Relaxed structures: VB2F8

In VB2F8, every V atom was replaced by Nb or Ta. Each began in the structure of VB2F8, and the atoms and the lattice relaxed within its symmetry.

VB2F8 (C2/m), spin-polarized, relaxed in r2SCAN+D3(BJ) (VASP):
{"group": "C2/m", "cell": {"a": 9.38, "b": 5.679, "c": 4.856, "beta": 102.56}, "sites": [["B", "4i", 0.1996, 0, 0.6708], ["F", "4i", 0.1536, 0.5, 0.24], ["F", "4i", 0.1599, 0, 0.371], ["F", "8j", 0.13, 0.1962, 0.7737], ["V", "2a", 0, 0, 0]]}

VB2F8 (C2/m), spin-polarized, relaxed in rev-vdW-DF2 (VASP):
{"group": "C2/m", "cell": {"a": 9.472, "b": 5.95, "c": 4.805, "beta": 101.63}, "sites": [["B", "4i", 0.1996, 0, 0.6661], ["F", "4i", 0.1554, 0.5, 0.2415], ["F", "4i", 0.1633, 0, 0.3618], ["F", "8j", 0.1283, 0.1886, 0.7698], ["V", "2a", 0, 0, 0]]}

TaB2F8 (C2/m), relaxed in rev-vdW-DF2 (VASP):
{"group": "C2/m", "cell": {"a": 12.004, "b": 4.83, "c": 5.291, "beta": 100.63}, "sites": [["B", "4i", 0.1504, 0, 0.6361], ["F", "4i", 0.1159, 0, 0.3586], ["F", "4i", 0.2355, 0.5, 0.2987], ["F", "8j", 0.0961, 0.2291, 0.739], ["Ta", "2a", 0, 0, 0]]}

NbB2F8 (C2/m), held on the lattice of VB2F8, relaxed in r2SCAN+D3(BJ) (VASP):
{"group": "C2/m", "cell": {"a": 9.374, "b": 5.682, "c": 4.856, "beta": 102.58}, "sites": [["B", "4i", 0.211, 0, 0.668], ["F", "4i", 0.1427, 0.5, 0.2383], ["F", "4i", 0.1746, 0, 0.3659], ["F", "8j", 0.14, 0.1974, 0.7595], ["Nb", "2a", 0, 0, 0]]}

NbB2F8 (C2/m), held on the lattice of VB2F8, relaxed in rev-vdW-DF2 (VASP):
{"group": "C2/m", "cell": {"a": 9.479, "b": 5.942, "c": 4.806, "beta": 101.63}, "sites": [["B", "4i", 0.214, 0, 0.6647], ["F", "4i", 0.1415, 0.5, 0.2412], ["F", "4i", 0.1786, 0, 0.3591], ["F", "8j", 0.142, 0.1895, 0.7614], ["Nb", "2a", 0, 0, 0]]}
